Relaxed structures: Cs2Ni3P2I2

In Cs2Ni3P2I2 at 2 GPa, every I atom was replaced by Cl or Br. Each began in the structure of Cs2Ni3P2I2, and the atoms and the lattice relaxed at 2 GPa within its symmetry.

Cs2Ni3P2I2 (Fmm2), at 2 GPa, relaxed in PBEsol (Quantum ESPRESSO):
{"group": "Fmm2", "cell": {"a": 6.077, "b": 13.799, "c": 10.89}, "sites": [["Cs", "8c", 0, 0.1449, 0.4915], ["I", "8c", 0, 0.1382, 0.1695], ["Ni", "4a", 0, 0, 0.0111], ["Ni", "8d", 0.2457, 0, 0.2442], ["P", "8c", 0, 0.0824, 0.8393]]}

Cs2Ni3P2Cl2 (Fmm2), at 2 GPa, relaxed in PBEsol (Quantum ESPRESSO):
{"group": "Fmm2", "cell": {"a": 5.984, "b": 13.169, "c": 10.207}, "sites": [["Cl", "8c", 0, 0.1242, 0.1695], ["Cs", "8c", 0, 0.1576, 0.4968], ["Ni", "4a", 0, 0, 0.0127], ["Ni", "8d", 0.2346, 0, 0.2442], ["P", "8c", 0, 0.0874, 0.8332]]}

Cs2Ni3P2Br2 (Fmm2), at 2 GPa, relaxed in PBEsol (Quantum ESPRESSO):
{"group": "Fmm2", "cell": {"a": 6.021, "b": 13.464, "c": 10.451}, "sites": [["Br", "8c", 0, 0.1321, 0.8306], ["Cs", "8c", 0, 0.1523, 0.5048], ["Ni", "4a", 0, 0, 0.9887], ["Ni", "8d", 0.2391, 0, 0.7555], ["P", "8c", 0, 0.0854, 0.1647]]}
